Relaxed structures from a DFT study of interstitial Pd in La2O3 (P-3m1)

They can include metastable forms and reference structures, such as a clean host or a free molecule. Learned potentials proposed many of the starting structures, and made any amorphous part.

A periodic cell (La24O36Pd), relaxed in HSE06:
61
Lattice="7.8705 0 -6.1266 -3.9353 6.8161 -6.1266 3.9353 6.8161 6.1266" pbc="T T T"
O 5.909 5.657 -8.376
O 1.796 5.722 -8.309
O 3.959 9.061 -8.088
La 6.068 7.936 -7.751
La 1.819 8.018 -7.768
La 3.863 4.604 -7.666
O 6.166 10.046 -6.28
O -0.001 7.041 -6.188
O 7.869 0.066 -6.086
O 5.996 3.448 -6.14
O 2.243 3.618 -6.063
O 3.986 6.618 -6.124
La 4.02 8.823 -5.277
O 3.889 11.32 -4.909
La 3.905 2.318 -4.701
La 7.84 9.154 -4.656
La 7.895 2.294 -4.623
La 5.969 5.639 -4.606
La -2.112 5.711 -4.589
La 0.118 9.055 -4.646
La 5.863 12.555 -4.628
La 2.132 5.658 -4.544
O -0.001 4.589 -4.243
O 5.908 1.181 -3.993
O 2.178 7.938 -4.004
O 5.822 7.932 -4.023
O -1.945 7.999 -3.962
O 7.906 4.514 -3.894
O 4.051 4.563 -3.881
O 7.747 11.447 -3.932
Pd 3.78 10.254 -3.115
O -0.039 2.317 -2.286
O 3.821 2.273 -2.314
O 0.137 9.028 -2.254
O 7.873 9.149 -2.251
O 1.964 5.651 -2.204
O 5.965 5.711 -2.112
O 9.86 5.697 -2.123
O 2.067 12.542 -2.147
La 1.911 1.194 -1.577
La -0.012 4.534 -1.56
La 5.967 7.99 -1.577
La 9.812 7.99 -1.56
La 3.963 4.516 -1.492
La 7.907 4.603 -1.467
La 2.006 7.894 -1.534
La 0.058 11.314 -1.526
O 3.937 9.177 -1.33
La 3.95 11.643 -0.91
O 5.616 3.228 -0.17
O 1.871 3.405 -0.055
O 0.013 6.764 -0.095
O 7.887 7.085 -0.131
O 3.896 6.602 0.075
O 1.704 10.39 0.133
La 3.874 9.054 1.422
La 1.991 5.648 1.516
La 5.823 5.706 1.501
O 1.948 7.933 2.094
O 5.832 7.965 2.06
O 3.941 4.514 2.192

A periodic cell (La24O36Pd, charge +4), relaxed in DD-RSH-CAM:
61
Lattice="7.8705 0 -6.1266 -3.9353 6.8161 -6.1266 3.9353 6.8161 6.1266" pbc="T T T"
Pd 3.917 6.822 -9.184
O 2.345 5.906 -8.263
O 5.503 5.913 -8.276
O 3.914 8.653 -8.277
La 3.926 4.411 -7.278
La 1.832 8.032 -7.287
La 6.002 8.029 -7.286
O 1.949 3.483 -6.171
O 7.789 6.773 -6.178
O 2.029 10.206 -6.181
O 5.904 3.423 -6.136
O -0.016 6.826 -6.124
O 5.887 10.23 -6.12
O 3.928 6.831 -5.761
La 7.851 2.419 -4.95
La -1.863 5.617 -4.96
La 5.77 12.437 -4.968
La 4 2.184 -4.497
La 2.001 5.691 -4.504
La 5.862 5.735 -4.501
La -0.147 9.062 -4.496
La 3.898 9.051 -4.502
La 7.893 9.226 -4.494
O 6.266 0.914 -3.968
O -2.372 7.739 -3.973
O 7.857 11.816 -3.973
O 3.935 4.461 -3.923
O 7.838 4.473 -3.933
O -0.077 4.607 -3.943
O 1.865 7.994 -3.918
O 5.959 8.019 -3.911
O 4.003 11.397 -3.939
O 3.98 2.226 -2.179
O -0.029 2.368 -2.214
O 9.753 5.631 -2.195
O -0.097 9.07 -2.18
O 7.875 9.181 -2.176
O 2.04 12.468 -2.198
O 1.934 5.671 -2.118
O 5.91 5.682 -2.114
O 3.911 9.127 -2.111
La 1.899 1.144 -1.613
La 7.815 4.431 -1.617
La -0.105 4.642 -1.621
La 9.854 7.921 -1.617
La 0.009 11.411 -1.612
La 4.054 11.403 -1.623
La 3.914 4.54 -1.484
La 1.94 7.97 -1.482
La 5.903 7.965 -1.479
O 3.919 6.82 0.005
O 1.954 3.336 0.06
O 7.912 6.872 0.061
O 1.864 10.26 0.066
La 1.939 5.685 1.493
La 5.897 5.678 1.49
La 3.925 9.107 1.487
O 3.926 4.522 2.125
O 1.925 7.966 2.123
O 5.907 7.976 2.125
O 3.921 6.83 5.772

A periodic cell (La24O36Pd, charge +3, net moment 1 μB), relaxed in DD-RSH-CAM:
61
Lattice="7.8705 0 -6.1266 -3.9353 6.8161 -6.1266 3.9353 6.8161 6.1266" pbc="T T T"
Pd 3.92 6.824 -9.186
O 5.57 5.914 -8.337
O 3.943 8.698 -8.309
O 2.065 5.726 -8.205
La 3.894 4.445 -7.369
La 1.815 7.97 -7.394
La 6.047 8.043 -7.399
O 7.797 6.78 -6.195
O 1.986 10.151 -6.19
O 2.038 3.382 -6.099
O 5.887 3.417 -6.122
O -0.015 6.825 -6.122
O 5.887 10.232 -6.122
O 3.912 6.781 -5.837
La 7.88 2.388 -4.875
La -1.846 5.68 -4.85
La 5.727 12.422 -4.847
La 3.961 2.213 -4.532
La 2.014 5.689 -4.529
La 5.858 5.718 -4.529
La 3.907 9.024 -4.54
La -0.071 9.085 -4.523
La 7.895 9.226 -4.518
O -2.096 7.923 -4.039
O 3.917 11.347 -3.961
O 6.204 0.918 -3.907
O 3.942 4.483 -3.9
O 7.831 4.477 -3.924
O -0.041 4.602 -3.936
O 1.905 7.972 -3.912
O 5.964 8.001 -3.934
O 7.832 11.766 -3.936
O 3.945 2.231 -2.183
O -0.039 2.35 -2.218
O 9.747 5.648 -2.182
O -0.013 9.118 -2.156
O 7.88 9.172 -2.193
O 1.998 12.494 -2.205
O 1.951 5.685 -2.142
O 5.918 5.676 -2.114
O 3.938 9.095 -2.127
La 1.89 1.145 -1.587
La 7.814 4.423 -1.599
La -0.058 4.619 -1.585
La 9.851 7.93 -1.589
La -0.003 11.44 -1.575
La 3.974 11.381 -1.594
La 3.913 4.536 -1.488
La 1.975 7.958 -1.486
La 5.916 7.961 -1.492
O 1.866 3.45 -0.017
O 3.92 6.824 0.005
O 7.911 6.868 0.077
O 1.918 10.314 0.073
La 1.923 5.689 1.501
La 5.865 5.69 1.495
La 3.927 9.112 1.498
O 3.901 4.554 2.138
O 1.92 7.973 2.123
O 5.888 7.963 2.152
O 3.928 6.869 5.846

A periodic cell (La24O36Pd, charge +2), relaxed in DD-RSH-CAM:
61
Lattice="7.8705 0 -6.1266 -3.9353 6.8161 -6.1266 3.9353 6.8161 6.1266" pbc="T T T"
O 1.895 5.703 -8.383
O 5.951 5.738 -8.323
O 4.032 9.055 -8.262
La 1.958 7.976 -7.806
La 6.123 7.986 -7.797
La 3.947 4.615 -7.644
O 5.958 3.441 -6.203
O 0.113 6.894 -6.186
O 5.979 10.27 -6.185
O 3.927 6.792 -6.111
O 2.213 3.771 -6.041
La 4.097 8.998 -5.118
La -0.015 9.124 -4.826
La 3.938 2.332 -4.691
La 7.933 2.261 -4.672
La 5.93 5.697 -4.668
La -2.006 5.667 -4.614
La 2.077 5.743 -4.594
La 7.918 9.189 -4.593
La 5.773 12.449 -4.578
O 5.944 1.114 -4.098
O 7.888 4.516 -4.044
O 0.047 4.601 -4.033
O 4.014 4.568 -3.964
O -1.856 8.012 -3.967
O 5.848 8.017 -3.973
O 7.786 11.459 -3.926
O 2.266 8.302 -3.802
O 3.798 10.982 -3.834
Pd 2.116 10.173 -3.047
O 3.927 2.224 -2.326
O 5.933 5.706 -2.27
O 0.378 9.268 -2.29
O 2.005 12.145 -2.325
O 0.029 2.302 -2.238
O 1.988 5.703 -2.215
O 9.798 5.761 -2.197
O 7.9 9.113 -2.154
La 1.958 1.13 -1.639
La 0.018 4.539 -1.588
La 3.968 4.507 -1.597
La 7.851 4.578 -1.643
La 5.962 7.922 -1.585
La 9.894 8.024 -1.573
La -0.091 11.47 -1.45
La 2.074 7.824 -1.304
La 4.086 11.419 -1.271
O 4.047 9.09 -1.165
O 5.854 3.382 -0.196
O 2.02 3.211 -0.113
O 0.024 6.95 -0.121
O 3.919 6.494 -0.021
O 7.78 6.64 0.03
O 1.796 10.396 0.26
La 5.802 5.717 1.324
La 3.928 9.175 1.435
La 1.999 5.693 1.519
O 3.829 4.536 2.103
O 5.87 7.938 2.056
O 2.015 7.986 2.091
O 4.087 6.832 5.96

A periodic cell (La24O36Pd, charge +1, net moment 1 μB), relaxed in DD-RSH-CAM:
61
Lattice="7.8705 0 -6.1266 -3.9353 6.8161 -6.1266 3.9353 6.8161 6.1266" pbc="T T T"
O 2.01 5.667 -8.358
O 6.052 5.711 -8.352
O 3.933 9.056 -8.333
La 3.99 4.543 -7.713
La 1.934 7.927 -7.698
La 5.851 8.03 -7.546
O 0.014 6.75 -6.336
O 2.061 3.444 -6.178
O 5.922 3.399 -6.221
O 3.929 6.802 -6.156
O 1.941 10.219 -6.088
O 5.781 10.175 -6.124
O 7.84 6.871 -5.97
La -2.009 5.565 -4.757
La 2.013 5.588 -4.763
La -0.007 9.26 -4.711
La 7.92 2.192 -4.592
La 3.955 2.275 -4.645
La 5.924 5.693 -4.61
La 7.835 9.045 -4.607
La 3.869 9.082 -4.598
La 5.899 12.47 -4.644
O 0.022 4.429 -4.066
O 5.911 1.124 -4.002
O 7.853 4.487 -3.985
O 3.928 4.562 -3.974
O -1.835 7.903 -3.969
O 1.805 7.907 -3.953
O 7.886 11.338 -3.983
O 3.929 11.357 -3.979
O 5.847 7.953 -3.95
Pd -0.004 6.805 -3.091
O 0.012 2.183 -2.174
O 3.945 2.316 -2.199
O 1.826 5.717 -2.203
O 5.885 5.681 -2.177
O 9.786 5.673 -2.186
O 3.906 9.1 -2.202
O 7.862 9.08 -2.2
O 1.966 12.483 -2.229
O -0.033 9.198 -2.113
La 2.028 1.095 -1.563
La 3.875 4.608 -1.588
La -0.015 11.404 -1.575
La 3.955 11.392 -1.572
La -0.003 4.361 -1.464
La 7.841 4.525 -1.538
La 9.803 7.933 -1.533
La 5.887 7.969 -1.538
La 1.996 8.057 -1.427
O 3.885 6.87 -0.083
O 1.963 3.398 -0.027
O 7.868 6.812 -0.02
O 1.966 10.22 -0.029
O 0.048 13.571 0.029
La 1.897 5.714 1.51
La 5.926 5.694 1.474
La 3.942 9.038 1.519
O 3.911 4.626 2.12
O 5.944 7.95 2.134
O 1.955 7.958 2.171

A periodic cell (La24O36Pd), relaxed in DD-RSH-CAM:
61
Lattice="7.8705 0 -6.1266 -3.9353 6.8161 -6.1266 3.9353 6.8161 6.1266" pbc="T T T"
O 5.91 5.657 -8.378
O 1.792 5.722 -8.308
O 3.959 9.063 -8.082
La 6.071 7.936 -7.755
La 1.815 8.019 -7.772
La 3.862 4.608 -7.669
O 6.168 10.039 -6.28
O -0.002 7.038 -6.19
O 7.868 0.067 -6.082
O 5.998 3.451 -6.139
O 2.247 3.624 -6.062
O 3.987 6.619 -6.122
La 4.021 8.823 -5.277
O 3.89 11.32 -4.911
La 3.903 2.318 -4.698
La 7.841 9.157 -4.652
La 7.894 2.294 -4.619
La 5.971 5.64 -4.601
La -2.116 5.711 -4.583
La 0.119 9.05 -4.644
La 5.86 12.558 -4.623
La 2.135 5.657 -4.54
O -0.001 4.588 -4.248
O 5.906 1.182 -3.99
O 2.18 7.936 -4.006
O 5.821 7.933 -4.023
O -1.947 7.999 -3.959
O 7.906 4.514 -3.892
O 4.053 4.563 -3.879
O 7.743 11.45 -3.929
Pd 3.787 10.254 -3.116
O -0.039 2.318 -2.288
O 3.819 2.273 -2.316
O 0.14 9.026 -2.256
O 7.871 9.152 -2.252
O 1.965 5.651 -2.207
O 5.965 5.712 -2.113
O 9.859 5.698 -2.123
O 2.067 12.541 -2.147
La 1.909 1.193 -1.582
La -0.011 4.534 -1.564
La 5.966 7.992 -1.581
La 9.811 7.993 -1.563
La 3.965 4.516 -1.495
La 7.907 4.606 -1.469
La 2.01 7.894 -1.54
La 0.057 11.311 -1.531
O 3.937 9.177 -1.327
La 3.949 11.642 -0.91
O 5.611 3.222 -0.171
O 1.869 3.404 -0.057
O 0.015 6.765 -0.098
O 7.886 7.093 -0.134
O 3.896 6.595 0.078
O 1.701 10.395 0.134
La 3.873 9.05 1.425
La 1.992 5.646 1.521
La 5.824 5.702 1.505
O 1.948 7.933 2.095
O 5.832 7.962 2.061
O 3.943 4.511 2.193

A periodic cell (La24O36Pd), relaxed in HSE06:
61
Lattice="7.8705 0 -6.1266 -3.9353 6.8161 -6.1266 3.9353 6.8161 6.1266" pbc="T T T"
O 6.041 5.622 -8.378
O 3.952 9.11 -8.249
O 1.992 5.654 -8.079
La 4.102 4.529 -7.748
La 5.953 7.912 -7.655
La 2.007 8.01 -7.592
O -0.287 6.637 -6.293
O 4.2 6.637 -6.277
O 5.918 3.354 -6.223
O 5.902 10.295 -6.088
O 7.604 6.989 -5.998
La 2.05 5.417 -5.275
O 1.921 7.913 -4.903
La 5.875 5.744 -4.655
La 4.006 2.234 -4.606
La 7.892 2.24 -4.607
La -1.846 5.647 -4.645
La -0.082 9.113 -4.628
La 3.897 9.149 -4.633
La 7.715 9.119 -4.586
La 5.928 12.516 -4.619
O 0.211 4.525 -4.001
O 3.854 4.524 -4.021
O 7.855 4.525 -4.032
O 3.938 11.406 -3.991
O 7.894 11.407 -3.96
O 5.938 1.104 -3.891
O -1.962 7.924 -3.935
O 5.773 8.037 -3.934
Pd 1.821 6.842 -3.113
O 5.903 5.735 -2.251
O 9.801 5.725 -2.289
O 7.875 9.068 -2.25
O 1.853 12.497 -2.314
O -0.002 2.243 -2.203
O 0.098 9.132 -2.15
O 3.765 9.133 -2.185
O 4.002 2.303 -2.111
La 3.996 4.581 -1.574
La 7.846 4.586 -1.557
La 9.822 7.943 -1.565
La -0.055 11.416 -1.579
La 3.785 11.428 -1.638
La 2 1.108 -1.493
La 0.036 4.486 -1.533
La 5.831 8.008 -1.544
O 1.967 5.765 -1.327
La 1.983 8.233 -0.92
O 5.921 3.681 -0.132
O 11.707 6.814 -0.057
O 1.965 10.442 -0.058
O 7.966 6.856 -0.011
O 5.956 10.025 0.002
O 1.923 3.188 0.076
O 4.214 7.027 0.061
La 1.906 5.648 1.417
La 5.87 5.729 1.427
La 4.104 9.061 1.584
O 1.963 8.001 1.873
O 3.862 4.556 2.057
O 6.024 7.972 2.247

A periodic cell (La24O36Pd, charge +1, net moment 1 μB), relaxed in DD-RSH-CAM:
61
Lattice="7.8705 0 -6.1266 -3.9353 6.8161 -6.1266 3.9353 6.8161 6.1266" pbc="T T T"
O 3.981 9.078 -8.356
O 1.94 5.686 -8.328
O 5.896 5.671 -8.325
La 3.923 4.555 -7.67
La 1.996 7.98 -7.707
La 5.957 7.952 -7.715
O 0 6.817 -6.158
O 4.037 6.848 -6.18
O 5.897 10.214 -6.157
O 5.901 3.403 -6.149
La -0.044 8.974 -4.751
La 3.984 8.992 -4.764
La 3.964 2.28 -4.649
La 7.868 2.252 -4.635
La -2 5.64 -4.608
La 1.971 5.633 -4.61
La 5.915 5.678 -4.637
La 7.888 9.103 -4.605
La 5.835 12.489 -4.595
O 1.989 7.838 -4.065
O 5.901 1.131 -3.984
O -0.011 4.547 -3.954
O 3.97 4.538 -3.994
O 7.881 4.539 -4.003
O -1.954 7.931 -3.983
O 5.896 7.965 -3.97
O 3.777 11.312 -3.953
O 7.815 11.364 -3.952
Pd 1.962 10.216 -3.088
O -0.051 2.268 -2.186
O 3.936 2.254 -2.227
O 1.981 5.59 -2.178
O 5.911 5.724 -2.196
O 9.834 5.651 -2.212
O 0.144 9.123 -2.223
O 3.791 9.123 -2.203
O 7.852 9.087 -2.176
O 1.935 12.608 -2.113
La 1.952 1.182 -1.572
La 3.994 4.498 -1.564
La 7.838 4.519 -1.574
La 5.846 8.016 -1.589
La -0.033 4.528 -1.532
La 1.953 7.768 -1.463
La 9.808 7.936 -1.543
La -0.054 11.443 -1.421
La 3.963 11.465 -1.424
O 5.922 3.339 -0.214
O 0.01 6.805 -0.087
O 5.852 10.275 -0.083
O 2.015 3.349 0.033
O 3.933 6.808 -0.033
O 7.846 6.812 0.035
O 11.679 6.771 0.005
O 1.931 10.279 0.161
La 5.9 5.851 1.415
La 2.022 5.606 1.529
La 3.859 9.119 1.509
O 1.946 7.896 2.141
O 5.878 8.035 2.122
O 4.069 4.497 2.156

A periodic cell (La24O36Pd, charge +3, atomic moments summing to 1 μB), relaxed in r2SCAN:
61
Lattice="7.8705 0 -6.1266 -3.9353 6.8161 -6.1266 3.9353 6.8161 6.1266" pbc="T T T"
Pd 3.934 6.833 -9.194
O 3.9 8.771 -8.353
O 2.255 5.89 -8.331
O 5.838 5.76 -8.226
La 3.991 4.447 -7.393
La 6.01 7.999 -7.377
La 1.817 8.066 -7.407
O 2.01 3.483 -6.19
O 5.903 3.427 -6.131
O -0.002 6.835 -6.131
O 7.865 6.91 -6.115
O 5.903 10.242 -6.131
O 3.969 6.846 -5.88
La 7.813 2.403 -4.868
La -1.818 5.601 -4.854
La 5.796 12.485 -4.887
La 3.962 2.249 -4.551
La 2.027 5.717 -4.563
La 5.884 5.743 -4.555
La 3.921 9.072 -4.555
La -0.133 9.077 -4.54
La 7.903 9.188 -4.546
O 5.966 1.091 -4.035
O 7.849 4.515 -3.956
O 0.024 4.564 -3.972
O 1.895 8.013 -3.952
O 3.951 4.52 -3.932
O -2.256 7.777 -3.932
O 5.951 8.021 -3.921
O 4.002 11.392 -3.945
O 7.905 11.712 -3.909
O -0.02 2.332 -2.203
O 3.911 2.285 -2.163
O 9.79 5.645 -2.213
O 5.913 5.694 -2.151
O -0.068 9.094 -2.193
O 7.893 9.152 -2.179
O 2.04 12.472 -2.186
O 1.965 5.716 -2.137
O 3.934 9.138 -2.127
La 1.904 1.133 -1.574
La 7.837 4.48 -1.59
La -0.028 4.603 -1.584
La 9.855 7.923 -1.58
La 0.014 11.412 -1.582
La 4.066 11.41 -1.597
La 3.929 4.58 -1.483
La 1.957 7.995 -1.49
La 5.918 7.968 -1.486
O 5.948 3.403 -0.07
O 3.935 6.834 -0.005
O 7.877 6.759 -0.02
O 1.923 3.367 0.055
O 1.919 10.263 0.06
La 1.951 5.7 1.476
La 5.912 5.674 1.478
La 3.94 9.086 1.474
O 3.936 4.531 2.117
O 1.955 7.972 2.143
O 5.903 7.953 2.128
O 3.902 6.82 5.872

A periodic cell (La24O36Pd, charge +3, atomic moments summing to 1 μB), relaxed in r2SCAN:
61
Lattice="7.8705 0 -6.1266 -3.9353 6.8161 -6.1266 3.9353 6.8161 6.1266" pbc="T T T"
O 1.899 5.649 -8.309
O 4.01 9.028 -8.3
O 5.904 5.693 -8.244
La 1.984 7.967 -7.698
La 6.037 7.963 -7.714
La 3.926 4.552 -7.605
O 5.904 3.391 -6.121
O 1.963 3.467 -6.105
O 0 6.798 -6.122
O 3.89 6.818 -6.059
O 5.906 10.207 -6.12
La -0.106 9.042 -4.878
La 4.087 8.973 -4.848
La 7.88 2.229 -4.637
La 3.92 2.257 -4.64
La 5.909 5.643 -4.644
La 7.934 9.093 -4.553
La -1.981 5.63 -4.545
La 2.001 5.745 -4.536
La 5.771 12.448 -4.53
O 5.906 1.087 -4
O 3.924 4.529 -3.975
O 7.871 4.508 -3.988
O 5.929 7.938 -3.964
O 0.05 4.577 -3.912
O -1.899 7.949 -3.935
O 2.004 8.269 -3.901
O 3.647 11.148 -3.925
O 7.799 11.388 -3.941
Pd 1.968 10.206 -3.06
O 3.889 2.202 -2.204
O 1.991 5.71 -2.171
O 5.885 5.704 -2.194
O 9.814 5.658 -2.154
O 0.288 9.261 -2.197
O 1.934 12.145 -2.22
O 0.011 2.25 -2.141
O 3.872 9.133 -2.09
O 7.869 9.09 -2.127
La 1.936 1.035 -1.581
La 3.953 4.48 -1.571
La 7.81 4.506 -1.563
La 5.876 7.976 -1.574
La 0.017 4.523 -1.476
La 9.832 7.953 -1.474
La 2.024 7.82 -1.258
La -0.149 11.438 -1.274
La 4.042 11.372 -1.239
O 5.869 3.377 -0.247
O 0.044 6.856 -0.055
O 0.047 13.592 -0.062
O 1.974 3.316 -0.01
O 3.935 6.799 0.006
O 7.828 6.741 0.064
O 2.001 10.222 0.255
La 5.846 5.777 1.266
La 1.994 5.621 1.585
La 3.918 9.116 1.58
O 4 4.465 2.101
O 1.985 7.893 2.204
O 5.882 7.888 2.18

A periodic cell (La24O36Pd, charge +1, atomic moments summing to 1 μB), relaxed in r2SCAN:
61
Lattice="7.8705 0 -6.1266 -3.9353 6.8161 -6.1266 3.9353 6.8161 6.1266" pbc="T T T"
O 1.947 5.681 -8.278
O 5.917 5.682 -8.251
O 3.977 9.04 -8.261
La 3.941 4.563 -7.6
La 1.966 7.973 -7.63
La 5.994 7.953 -7.648
O 5.906 3.403 -6.106
O 1.992 3.497 -6.071
O 0.009 6.805 -6.097
O 5.909 10.216 -6.099
O 3.95 6.822 -6.04
La 4.088 8.995 -4.674
La -0.092 9.089 -4.72
La 7.872 2.237 -4.599
La 3.916 2.267 -4.6
La -1.962 5.643 -4.57
La 5.902 5.64 -4.606
La 1.994 5.73 -4.551
La 7.932 9.121 -4.577
La 5.818 12.478 -4.552
O 5.895 1.12 -3.951
O 5.987 7.915 -3.955
O 3.934 4.535 -3.93
O 7.847 4.492 -3.94
O 0.036 4.572 -3.902
O -1.941 7.937 -3.922
O 2.011 8.092 -3.901
O 3.838 11.261 -3.925
O 7.836 11.396 -3.935
Pd 1.976 10.216 -3.035
O 3.905 2.226 -2.172
O 5.891 5.668 -2.166
O 0.104 9.173 -2.156
O 1.931 12.338 -2.171
O 0.004 2.263 -2.145
O 1.989 5.69 -2.14
O 9.753 5.7 -2.119
O 4.057 9.044 -2.056
O 7.895 9.124 -2.134
La 1.943 1.073 -1.519
La 0.018 4.528 -1.473
La 3.947 4.497 -1.508
La 7.81 4.498 -1.495
La 5.957 7.929 -1.503
La 9.84 7.978 -1.463
La 2.048 7.87 -1.353
La -0.149 11.439 -1.404
La 4.037 11.346 -1.348
O 5.845 3.405 -0.151
O 1.943 3.29 -0.008
O 0.062 6.828 -0.025
O 3.938 6.812 0.03
O 7.811 6.796 0.079
O 2.027 10.21 0.206
La 5.824 5.746 1.412
La 1.913 5.69 1.559
La 3.926 9.116 1.56
O 3.812 4.577 2.11
O 1.98 7.947 2.223
O 5.885 7.925 2.198
O 3.927 6.794 6.093
